Crystal record: AlGa3P2Sb2 (Cm)

AlGa3P2Sb2 was derived from InGa3N2Sb2 (Cm; itself made from GaN by substitution) by replacing In by Al, then replacing N by P.

rev-vdW-DF2: plane-wave DFT (VASP), gave the structure

Computing times, on virtual CPUs of a shared server
Method | k-points | One run
rev-vdW-DF2 (VASP) | 11×6×11 | 4.1 min on 8 CPUs
r2SCAN+rVV10 (VASP) | 11×6×11 | 9.3 min on 8 CPUs
One run is the wall time to compute the 8-atom cell from scratch, at fixed geometry with those k-points, plus any analysis of its bands, orbitals and charges, which differs between methods.

The cell's proportions changed by 44% as it relaxed. A machine-learned potential finds that this structure, once disturbed, distorts and gains at least 64 meV per atom. The density of states is a broadened average over interpolated bands, and can be 20% or more from the value at the Fermi level itself. The formation energy's elemental references include orthorhombic P.

The crystal is monoclinic, Cm (No. 8), with a = 13.958 Å, b = 3.866 Å, c = 9.561 Å, β = 132.8°. Its sites are P 2a (0.7089, 0, 0.030), 2a (0.4786, 0, 0.100); Ga 2a (0.1134, 0, 0.284), 2a (0.2530, 0, 0.935), 2a (0.4855, 0, 0.862); Al 2a (0.8168, 0, 0.357); Sb 2a (0.8182, 0, 0.637), 2a (0.0755, 0, 0.544).

Method | Formation energy (eV/atom) | Volume per atom (Å³) | Density of states at E_F (states/eV per atom)
rev-vdW-DF2 | −0.014 | 23.65 | 0.32

It has no band gap in rev-vdW-DF2.